Relaxed structures: Ga5N2As3

In Ga5N2As3, every Ga atom was replaced by B or Al. Each began in the structure of Ga5N2As3, and the atoms and the lattice relaxed within its symmetry.

Ga5N2As3 (R3m), relaxed in r2SCAN (our DFT code):
{"group": "R3m", "cell": {"a": 3.692, "c": 45.652}, "sites": [["As", "3a", 0, 0, 0.2457], ["As", "3a", 0, 0, 0.4496], ["As", "3a", 0, 0, 0.6533], ["Ga", "3a", 0, 0, 0.0089], ["Ga", "3a", 0, 0, 0.192], ["Ga", "3a", 0, 0, 0.3963], ["Ga", "3a", 0, 0, 0.6005], ["Ga", "3a", 0, 0, 0.8048], ["N", "3a", 0, 0, 0.0514], ["N", "3a", 0, 0, 0.8475]]}

Ga5N2As3 (R3m), relaxed in PBEsol (our DFT code):
{"group": "R3m", "cell": {"a": 3.678, "c": 45.789}, "sites": [["As", "3a", 0, 0, 0.2454], ["As", "3a", 0, 0, 0.4494], ["As", "3a", 0, 0, 0.6532], ["Ga", "3a", 0, 0, 0.0092], ["Ga", "3a", 0, 0, 0.1918], ["Ga", "3a", 0, 0, 0.3961], ["Ga", "3a", 0, 0, 0.6006], ["Ga", "3a", 0, 0, 0.8051], ["N", "3a", 0, 0, 0.0516], ["N", "3a", 0, 0, 0.8476]]}

Ga5N2As3 (R3m), relaxed in r2SCAN-L (VASP):
{"group": "R3m", "cell": {"a": 3.703, "c": 45.815}, "sites": [["As", "3a", 0, 0, 0.3467], ["As", "3a", 0, 0, 0.5504], ["As", "3a", 0, 0, 0.7545], ["Ga", "3a", 0, 0, 0.1951], ["Ga", "3a", 0, 0, 0.3996], ["Ga", "3a", 0, 0, 0.6036], ["Ga", "3a", 0, 0, 0.8081], ["Ga", "3a", 0, 0, 0.991], ["N", "3a", 0, 0, 0.1525], ["N", "3a", 0, 0, 0.9485]]}

Ga5N2As3 (R3m), relaxed in r2SCAN+SOC (our DFT code):
{"group": "R3m", "cell": {"a": 3.692, "c": 45.648}, "sites": [["As", "3a", 0, 0, 0.3467], ["As", "3a", 0, 0, 0.5504], ["As", "3a", 0, 0, 0.7543], ["Ga", "3a", 0, 0, 0.1952], ["Ga", "3a", 0, 0, 0.3995], ["Ga", "3a", 0, 0, 0.6037], ["Ga", "3a", 0, 0, 0.808], ["Ga", "3a", 0, 0, 0.9911], ["N", "3a", 0, 0, 0.1525], ["N", "3a", 0, 0, 0.9486]]}

Ga5N2As3 (R3m), relaxed in HSE06 (our DFT code):
{"group": "R3m", "cell": {"a": 3.695, "c": 45.737}, "sites": [["As", "3a", 0, 0, 0.3467], ["As", "3a", 0, 0, 0.5504], ["As", "3a", 0, 0, 0.7544], ["Ga", "3a", 0, 0, 0.1952], ["Ga", "3a", 0, 0, 0.3995], ["Ga", "3a", 0, 0, 0.6037], ["Ga", "3a", 0, 0, 0.808], ["Ga", "3a", 0, 0, 0.991], ["N", "3a", 0, 0, 0.1526], ["N", "3a", 0, 0, 0.9486]]}

Ga5N2As3 (R3m), relaxed in optB88-vdW (SIESTA):
{"group": "R3m", "cell": {"a": 3.777, "c": 46.614}, "sites": [["As", "3a", 0, 0, 0.3466], ["As", "3a", 0, 0, 0.5504], ["As", "3a", 0, 0, 0.7543], ["Ga", "3a", 0, 0, 0.1952], ["Ga", "3a", 0, 0, 0.3995], ["Ga", "3a", 0, 0, 0.6037], ["Ga", "3a", 0, 0, 0.8081], ["Ga", "3a", 0, 0, 0.991], ["N", "3a", 0, 0, 0.1526], ["N", "3a", 0, 0, 0.9486]]}

B5N2As3 (R3m), unstable to distortion according to a learned potential, relaxed in PBEsol (our DFT code):
{"group": "R3m", "cell": {"a": 3.097, "c": 37.904}, "sites": [["As", "3a", 0, 0, 0.3461], ["As", "3a", 0, 0, 0.5499], ["As", "3a", 0, 0, 0.7535], ["B", "3a", 0, 0, 0.1949], ["B", "3a", 0, 0, 0.3997], ["B", "3a", 0, 0, 0.6037], ["B", "3a", 0, 0, 0.8075], ["B", "3a", 0, 0, 0.9911], ["N", "3a", 0, 0, 0.1537], ["N", "3a", 0, 0, 0.95]]}

B5N2As3 (R3m), unstable to distortion according to a learned potential, relaxed in r2SCAN+SOC (our DFT code):
{"group": "R3m", "cell": {"a": 3.115, "c": 37.933}, "sites": [["As", "3a", 0, 0, 0.346], ["As", "3a", 0, 0, 0.5497], ["As", "3a", 0, 0, 0.7533], ["B", "3a", 0, 0, 0.1951], ["B", "3a", 0, 0, 0.3998], ["B", "3a", 0, 0, 0.6035], ["B", "3a", 0, 0, 0.8072], ["B", "3a", 0, 0, 0.9914], ["N", "3a", 0, 0, 0.1538], ["N", "3a", 0, 0, 0.9502]]}

B5N2As3 (R3m), unstable to distortion according to a learned potential, relaxed in HSE06 (our DFT code):
{"group": "R3m", "cell": {"a": 3.098, "c": 37.865}, "sites": [["As", "3a", 0, 0, 0.2467], ["As", "3a", 0, 0, 0.4502], ["As", "3a", 0, 0, 0.654], ["B", "3a", 0, 0, 0.0088], ["B", "3a", 0, 0, 0.1926], ["B", "3a", 0, 0, 0.3963], ["B", "3a", 0, 0, 0.6003], ["B", "3a", 0, 0, 0.805], ["N", "3a", 0, 0, 0.05], ["N", "3a", 0, 0, 0.8462]]}

Al5N2As3 (R3m), relaxed in r2SCAN-L (VASP):
{"group": "R3m", "cell": {"a": 3.64, "c": 45.397}, "sites": [["Al", "3a", 0, 0, 0.1945], ["Al", "3a", 0, 0, 0.3996], ["Al", "3a", 0, 0, 0.6039], ["Al", "3a", 0, 0, 0.8088], ["Al", "3a", 0, 0, 0.9898], ["As", "3a", 0, 0, 0.3462], ["As", "3a", 0, 0, 0.5507], ["As", "3a", 0, 0, 0.7554], ["N", "3a", 0, 0, 0.1529], ["N", "3a", 0, 0, 0.9482]]}

Al5N2As3 (R3m), relaxed in r2SCAN+SOC (our DFT code):
{"group": "R3m", "cell": {"a": 3.642, "c": 45.415}, "sites": [["Al", "3a", 0, 0, 0.1945], ["Al", "3a", 0, 0, 0.3995], ["Al", "3a", 0, 0, 0.604], ["Al", "3a", 0, 0, 0.8086], ["Al", "3a", 0, 0, 0.9899], ["As", "3a", 0, 0, 0.3462], ["As", "3a", 0, 0, 0.5507], ["As", "3a", 0, 0, 0.7553], ["N", "3a", 0, 0, 0.1529], ["N", "3a", 0, 0, 0.9483]]}

Al5N2As3 (R3m), relaxed in HSE06 (our DFT code):
{"group": "R3m", "cell": {"a": 3.638, "c": 45.419}, "sites": [["Al", "3a", 0, 0, 0.0103], ["Al", "3a", 0, 0, 0.1912], ["Al", "3a", 0, 0, 0.396], ["Al", "3a", 0, 0, 0.6005], ["Al", "3a", 0, 0, 0.8055], ["As", "3a", 0, 0, 0.2446], ["As", "3a", 0, 0, 0.4492], ["As", "3a", 0, 0, 0.6538], ["N", "3a", 0, 0, 0.0517], ["N", "3a", 0, 0, 0.8471]]}

Al5N2As3 (R3m), relaxed in optB88-vdW (SIESTA):
{"group": "R3m", "cell": {"a": 3.7, "c": 46.106}, "sites": [["Al", "3a", 0, 0, 0.0102], ["Al", "3a", 0, 0, 0.1913], ["Al", "3a", 0, 0, 0.3961], ["Al", "3a", 0, 0, 0.6005], ["Al", "3a", 0, 0, 0.8055], ["As", "3a", 0, 0, 0.2447], ["As", "3a", 0, 0, 0.4493], ["As", "3a", 0, 0, 0.6538], ["N", "3a", 0, 0, 0.0516], ["N", "3a", 0, 0, 0.8471]]}

Al5N2As3 (R3m), held on the lattice of Ga5N2As3, relaxed in r2SCAN (our DFT code):
{"group": "R3m", "cell": {"a": 3.693, "c": 45.652}, "sites": [["Al", "3a", 0, 0, 0.01], ["Al", "3a", 0, 0, 0.1914], ["Al", "3a", 0, 0, 0.3961], ["Al", "3a", 0, 0, 0.6004], ["Al", "3a", 0, 0, 0.8054], ["As", "3a", 0, 0, 0.2449], ["As", "3a", 0, 0, 0.4495], ["As", "3a", 0, 0, 0.6539], ["N", "3a", 0, 0, 0.0515], ["N", "3a", 0, 0, 0.8469]]}

Al5N2As3 (R3m), held on the lattice of Ga5N2As3, relaxed in PBEsol (our DFT code):
{"group": "R3m", "cell": {"a": 3.678, "c": 45.789}, "sites": [["Al", "3a", 0, 0, 0.0104], ["Al", "3a", 0, 0, 0.1909], ["Al", "3a", 0, 0, 0.3958], ["Al", "3a", 0, 0, 0.6004], ["Al", "3a", 0, 0, 0.8057], ["As", "3a", 0, 0, 0.2446], ["As", "3a", 0, 0, 0.4493], ["As", "3a", 0, 0, 0.6538], ["N", "3a", 0, 0, 0.0518], ["N", "3a", 0, 0, 0.8472]]}

Al5N2As3 (R3m), held on the lattice of Ga5N2As3, relaxed in r2SCAN+SOC (our DFT code):
{"group": "R3m", "cell": {"a": 3.692, "c": 45.648}, "sites": [["Al", "3a", 0, 0, 0.1946], ["Al", "3a", 0, 0, 0.3996], ["Al", "3a", 0, 0, 0.6039], ["Al", "3a", 0, 0, 0.8086], ["Al", "3a", 0, 0, 0.99], ["As", "3a", 0, 0, 0.3461], ["As", "3a", 0, 0, 0.5505], ["As", "3a", 0, 0, 0.7551], ["N", "3a", 0, 0, 0.1531], ["N", "3a", 0, 0, 0.9485]]}

Al5N2As3 (R3m), held on the lattice of Ga5N2As3, relaxed in HSE06 (our DFT code):
{"group": "R3m", "cell": {"a": 3.695, "c": 45.737}, "sites": [["Al", "3a", 0, 0, 0.0101], ["Al", "3a", 0, 0, 0.1913], ["Al", "3a", 0, 0, 0.396], ["Al", "3a", 0, 0, 0.6004], ["Al", "3a", 0, 0, 0.8054], ["As", "3a", 0, 0, 0.2449], ["As", "3a", 0, 0, 0.4495], ["As", "3a", 0, 0, 0.654], ["N", "3a", 0, 0, 0.0515], ["N", "3a", 0, 0, 0.8469]]}
